Relaxed structures: IOF3

The amount of Sn in IOF3 was varied, by putting it in place of one I atom in cells of 40 and 20 atoms. In each cell the atoms and the lattice relaxed.

IOF3 (P212121), relaxed in r2SCAN+D3(BJ) (our DFT code) (doubtful):
{"group": "P2_12_12_1", "cell": {"a": 5.051, "b": 5.421, "c": 11.17}, "sites": [["F", "4a", 0.0384, 0.2786, 0.2211], ["F", "4a", 0.0491, 0.0104, 0.6846], ["F", "4a", 0.1819, 0.1235, 0.4638], ["I", "4a", 0.1551, 0.0682, 0.0905], ["O", "4a", 0.1903, 0.6615, 0.5309]]}

IOF3 (P212121), relaxed in rVV10 (our DFT code):
{"group": "P2_12_12_1", "cell": {"a": 5.157, "b": 5.425, "c": 11.045}, "sites": [["F", "4a", 0.0292, 0.2763, 0.2268], ["F", "4a", 0.0415, 0.0142, 0.6942], ["F", "4a", 0.1674, 0.1335, 0.4636], ["I", "4a", 0.1673, 0.0664, 0.0931], ["O", "4a", 0.1799, 0.6553, 0.5345]]}

IOF3 (P212121), relaxed in r2SCAN+rVV10 (our DFT code):
{"group": "P2_12_12_1", "cell": {"a": 4.944, "b": 5.368, "c": 11.129}, "sites": [["F", "4a", 0.033, 0.2818, 0.2193], ["F", "4a", 0.037, 0.0076, 0.6836], ["F", "4a", 0.179, 0.122, 0.4607], ["I", "4a", 0.156, 0.0666, 0.0902], ["O", "4a", 0.185, 0.6575, 0.5313]]}

IOF3 (P212121), relaxed in HSE06+D3(BJ) (our DFT code):
{"group": "P2_12_12_1", "cell": {"a": 5.196, "b": 5.514, "c": 11.057}, "sites": [["F", "4a", 0.0474, 0.2774, 0.2227], ["F", "4a", 0.0683, 0.0108, 0.6887], ["F", "4a", 0.1852, 0.129, 0.4703], ["I", "4a", 0.154, 0.0699, 0.0913], ["O", "4a", 0.1948, 0.673, 0.5276]]}

IOF3 (P212121), relaxed in PBEsol+D3 (SIESTA):
{"group": "P2_12_12_1", "cell": {"a": 4.816, "b": 5.231, "c": 10.749}, "sites": [["F", "4a", 0.002, 0.7819, 0.2767], ["F", "4a", 0.0046, 0.0054, 0.692], ["F", "4a", 0.1654, 0.1335, 0.4496], ["I", "4a", 0.1635, 0.0565, 0.0918], ["O", "4a", 0.1775, 0.6312, 0.5362]]}

Sn substituting for I in IOF3 (P212121), 12.5% Sn, spin-polarized, relaxed in r2SCAN+D3(BJ) (our DFT code):
40
Lattice="-5.0037 5.5564 0.0147 -5.1278 -5.6758 -0.1404 5.1856 0.1785 10.7006" pbc="T T T"
O -3.343 -3.535 0.101
F -6.044 3.337 0.18
F -5.907 -2.172 0.311
O -3.534 1.783 0.316
Sn -4.263 -5.163 1.017
I -4.294 0.305 0.973
F -2.834 -0.043 2.092
F -7.717 0.067 2.121
F -0.129 -0.946 2.243
F -5.055 -3.951 2.328
F -4.947 1.482 2.408
F -5.236 -1.299 2.937
F -2.132 -2.625 3.021
F -2.22 2.902 3.353
I -0.647 -2.11 4.022
I -0.724 3.161 4.43
O -1.44 -0.667 4.647
F -4.157 0.682 4.978
F 1.073 0.782 4.957
O -6.547 -1.074 5.112
F -1.321 -3.242 5.363
O -3.913 -1.896 5.511
O 0.975 -1.757 5.605
F -1.659 2.035 5.711
I -3.272 -0.427 6.271
I 1.778 -0.355 6.362
F -4.747 -0.115 7.354
F 0.238 0.081 7.35
F -2.607 -1.573 7.703
F 2.248 -1.549 7.826
F -2.508 1.238 8.298
F -0.302 2.776 8.427
F 2.983 1.292 8.465
F -0.134 -2.818 8.617
I -1.588 -3.175 9.743
I -1.709 2.33 9.684
F 1.789 -0.533 10.315
O -0.816 0.893 10.255
F -3.579 -0.706 10.39
O 4.334 1.096 10.659

Sn substituting for I in IOF3 (P212121), 12.5% Sn, spin-polarized, relaxed in rVV10 (our DFT code):
40
Lattice="-5.1469 5.6993 0.0463 -5.2048 -5.7597 -0.1268 5.2528 0.1716 10.4318" pbc="T T T"
O -3.358 -3.535 0.07
F -6.151 3.533 0.104
F -5.956 -2.142 0.188
O -3.565 1.953 0.32
Sn -4.249 -5.208 1.018
I -4.322 0.463 1.036
F -0.116 -0.919 2.221
F -2.844 0.181 2.238
F -5.133 -3.954 2.299
F -7.868 0.205 2.251
F -5.114 1.708 2.455
F -5.313 -1.233 2.792
F -2.314 -2.572 2.852
F -2.354 3.057 3.125
I -0.799 -2.157 3.936
I -0.845 3.279 4.276
O -1.561 -0.696 4.662
F -4.372 0.734 4.935
F 1.003 0.825 4.933
O -6.748 -1.013 4.994
F -1.497 -3.397 5.237
O -4.093 -1.954 5.416
O 0.955 -1.853 5.489
F -1.791 2.06 5.525
I -3.451 -0.45 6.198
I 1.752 -0.42 6.27
F -4.938 -0.214 7.366
F 0.22 -0.038 7.367
F -2.603 -1.637 7.592
F -2.756 4.045 7.812
F -2.594 1.192 8.021
F 2.955 1.245 8.097
F -0.26 2.729 8.101
F -0.091 -2.958 8.192
I -1.558 -3.26 9.395
I -1.74 2.383 9.4
O -0.866 0.932 10.099
O -0.767 -4.69 10.205
F -3.616 -0.665 10.172
F 1.832 -0.492 10.152

Sn substituting for I in IOF3 (P212121), 12.5% Sn, spin-polarized, relaxed in r2SCAN+rVV10 (our DFT code):
40
Lattice="-4.9169 5.4667 0.0099 -5.0449 -5.5895 -0.137 5.1005 0.1708 10.6931" pbc="T T T"
O -3.279 -3.464 0.135
F -5.903 3.304 0.194
O -3.459 1.771 0.316
F -5.806 -2.142 0.359
Sn -4.188 -5.115 1.02
I -4.214 0.274 0.954
F -2.737 -0.058 2.064
F -7.541 0.046 2.108
F -5.001 -3.916 2.33
F -0.097 -0.987 2.279
F -4.883 1.451 2.376
F -5.123 -1.278 2.936
F -2.148 -2.627 3.07
F -2.229 2.845 3.366
I -0.649 -2.125 4.062
I -0.712 3.107 4.422
O -1.438 -0.66 4.658
F -4.089 0.69 4.913
F 1.038 0.757 4.902
O -6.46 -1.015 5.072
F -1.346 -3.223 5.422
O -3.881 -1.88 5.51
O 0.942 -1.758 5.624
F -1.629 2.025 5.76
I -3.225 -0.396 6.248
I 1.745 -0.329 6.348
F -4.717 -0.074 7.31
F 0.187 0.086 7.327
F -2.566 -1.541 7.678
F 2.257 -1.515 7.804
F -2.477 1.216 8.305
F 2.912 1.283 8.445
F -0.244 2.746 8.432
F -0.09 -2.758 8.628
I -1.565 -3.116 9.739
I -1.665 2.312 9.68
O -0.778 0.856 10.233
F 1.783 -0.535 10.256
F -3.474 -0.745 10.379
O 4.273 1.046 10.623

Sn substituting for I in IOF3 (P212121), 12.5% Sn, spin-polarized, relaxed in HSE06+D3(BJ) (our DFT code):
40
Lattice="-5.1109 5.7432 0.0244 -5.1884 -5.8225 -0.1367 5.2585 0.1691 10.5622" pbc="T T T"
O -3.376 -3.651 0.041
F -6.199 3.442 0.128
F -6.005 -2.216 0.184
O -3.588 1.814 0.321
Sn -4.32 -5.231 1.007
I -4.373 0.396 1.029
F -7.914 0.148 2.14
F -0.193 -0.831 2.21
F -2.966 0.053 2.184
F -5.071 -3.981 2.297
F -5.01 1.608 2.429
F -2.112 -2.594 2.907
F -5.361 -1.311 2.904
F -2.205 3.022 3.249
I -0.653 -2.093 3.921
I -0.755 3.26 4.362
O -1.46 -0.717 4.629
F -4.275 0.662 5.041
F 1.124 0.807 5
F -1.272 -3.298 5.194
O -1.46 4.635 5.243
O -3.963 -1.913 5.43
O 1.002 -1.75 5.47
F -1.71 2.061 5.525
I -3.332 -0.48 6.228
I 1.821 -0.421 6.3
F 0.328 0.021 7.315
F -4.757 -0.225 7.364
F -2.628 -1.646 7.617
F 2.225 -1.654 7.734
F -2.523 1.266 8.172
F -0.374 2.809 8.271
F -0.2 -2.968 8.425
F 3.031 1.272 8.354
I -1.755 2.373 9.542
I -1.611 -3.295 9.579
O -0.849 0.988 10.166
F -3.726 -0.62 10.273
F 1.787 -0.534 10.331
O -0.804 -4.64 10.408

Sn substituting for I in IOF3 (P212121), 25% Sn, spin-polarized, relaxed in r2SCAN+D3(BJ) (our DFT code) (doubtful):
20
Lattice="5.3651 0.0088 0.0524 0.0079 5.6955 0.3834 0.1157 0.6492 9.6892" pbc="T T T"
O 2.306 2.054 0.397
F 1.679 4.935 0.623
Sn 1.013 0.691 1.276
F 0.065 2.132 2.185
F 5.103 5.046 2.674
F 2.217 0.505 2.777
F 3.046 3.509 2.861
I 4.43 3.624 4.081
F 0.577 1.207 4.839
O 3.799 4.958 5.029
F 3.432 2.336 5.067
O 1.085 4.249 5.176
I 1.736 5.61 6.083
F 5.09 2.949 7.421
F 2.498 4.331 7.386
F 0.419 5.712 7.387
F 3.034 1.312 7.772
I 3.824 2.694 8.884
O 4.913 1.487 9.625
F 4.62 4.194 9.706

Sn substituting for I in IOF3 (P212121), 25% Sn, spin-polarized, relaxed in rVV10 (our DFT code):
20
Lattice="5.1536 0.0463 0.0625 0.0504 5.9961 0.0933 0.1334 0.1813 9.831" pbc="T T T"
F 4.286 3.728 0.111
O 1.92 2.298 0.163
Sn 0.977 0.684 1.152
F 0.065 2.064 2.315
F 5.059 5.284 2.345
F 2.393 0.507 2.481
F 2.782 3.607 2.73
I 4.32 3.843 3.834
O 3.608 5.204 4.803
F 0.858 0.769 4.937
F 3.639 2.454 4.975
O 1.044 4.016 5.208
I 1.718 5.406 6.16
F 0.201 5.538 7.316
F 2.585 4.034 7.47
F 2.854 1.139 7.599
F 5.141 2.644 7.643
I 3.638 2.439 8.954
O 4.499 1.078 9.832
F 1.79 5.5 9.839

Sn substituting for I in IOF3 (P212121), 25% Sn, spin-polarized, relaxed in r2SCAN+rVV10 (our DFT code):
20
Lattice="5.3094 0.01 0.0515 0.0092 5.6582 0.374 0.1139 0.6345 9.6078" pbc="T T T"
O 2.312 2.055 0.414
F 1.722 4.888 0.626
Sn 1.02 0.679 1.272
F 0.039 2.116 2.157
F 5.051 5.001 2.645
F 2.211 0.523 2.79
F 2.977 3.494 2.847
I 4.372 3.585 4.059
F 0.537 1.202 4.78
O 3.759 4.931 5.012
F 3.354 2.315 5.052
O 1.073 4.206 5.105
I 1.708 5.576 6.02
F 5.051 2.913 7.307
F 2.456 4.295 7.332
F 0.374 5.657 7.311
F 2.978 1.297 7.699
I 3.804 2.675 8.793
O 4.898 1.453 9.508
F 4.63 4.166 9.605

Sn substituting for I in IOF3 (P212121), 25% Sn, spin-polarized, relaxed in HSE06+D3(BJ) (our DFT code):
20
Lattice="5.2609 -0.0001 0.085 0.0013 5.793 0.2965 0.1685 0.492 9.9922" pbc="T T T"
O 2.032 2.113 0.263
F 1.491 5.07 0.356
Sn 0.915 0.66 1.225
F 0.058 2.042 2.301
F 2.235 0.385 2.581
F 4.987 5.054 2.615
F 3.012 3.405 3.015
I 4.455 3.689 4.111
F 0.839 1.053 4.986
O 3.757 5.025 5
F 3.675 2.408 5.241
O 1.109 4.215 5.371
I 1.818 5.543 6.271
F 0.453 5.721 7.495
F 2.525 4.246 7.56
F 5.112 2.877 7.923
F 3.03 1.293 7.993
I 3.709 2.612 9.219
O 4.66 1.373 10.055
F 4.433 4.062 10.156
